Relaxed structures: ZrFe6Ge6

One point defect at a time was put into ZrFe6Ge6: Fe vacancy; Ge vacancy (site 2 of 3); Fe-on-Ge antisite (site 2 of 3). The perfect cell has 39 atoms. Its lattice was held, and the atoms relaxed.

A neutral Fe vacancy in ZrFe6Ge6 (P6/mmm), 39-atom cell, spin-polarized, not the ground state, relaxed in PBEsol:
{"group": "Cmm2", "cell": {"a": 8.591, "b": 14.88, "c": 7.935}, "sites": [["Fe", "2a", 0, 0, 0.747], ["Fe", "4c", 0.25, 0.25, 0.2479], ["Fe", "4c", 0.25, 0.25, 0.7504], ["Fe", "4e", 0, 0.3293, 0.2496], ["Fe", "4e", 0, 0.3339, 0.7512], ["Fe", "8f", 0.2477, 0.085, 0.2503], ["Fe", "8f", 0.2498, 0.4186, 0.7526], ["Ge", "2b", 0, 0.5, 0.3392], ["Ge", "2b", 0, 0.5, 0.6565], ["Ge", "4d", 0.1573, 0, 0.0129], ["Ge", "4d", 0.1616, 0, 0.491], ["Ge", "4e", 0, 0.1611, 0.3388], ["Ge", "4e", 0, 0.1673, 0.657], ["Ge", "8f", 0.1663, 0.3353, 0.0003], ["Ge", "8f", 0.1665, 0.3341, 0.4999], ["Zr", "2b", 0, 0.5, 0], ["Zr", "4e", 0, 0.1682, 0.999]]}

A neutral Ge vacancy (site 2 of 3) in ZrFe6Ge6 (P6/mmm), 39-atom cell, spin-polarized, not the ground state, relaxed in PBEsol:
{"group": "P-62m", "cell": {"a": 8.591, "c": 7.935}, "sites": [["Fe", "6i", 0, 0.1644, 0.2474], ["Fe", "12l", 0.1651, 0.5008, 0.2499], ["Ge", "1a", 0, 0, 0], ["Ge", "2c", "1/3", "2/3", 0], ["Ge", "2d", "1/3", "2/3", 0.5], ["Ge", "3f", 0, 0.3339, 0], ["Ge", "3g", 0, 0.3199, 0.5], ["Ge", "6i", 0, 0.6725, 0.3431], ["Zr", "3f", 0, 0.6672, 0]]}

A neutral Fe-on-Ge antisite (site 2 of 3) in ZrFe6Ge6 (P6/mmm), 39-atom cell, spin-polarized, not the ground state, relaxed in PBEsol:
{"group": "P-62m", "cell": {"a": 8.591, "c": 7.935}, "sites": [["Fe", "1b", 0, 0, 0.5], ["Fe", "6i", 0, 0.1671, 0.244], ["Fe", "12l", 0.1655, 0.5009, 0.2504], ["Ge", "1a", 0, 0, 0], ["Ge", "2c", "1/3", "2/3", 0], ["Ge", "2d", "1/3", "2/3", 0.5], ["Ge", "3f", 0, 0.3363, 0], ["Ge", "3g", 0, 0.3207, 0.5], ["Ge", "6i", 0, 0.6722, 0.3423], ["Zr", "3f", 0, 0.6681, 0]]}
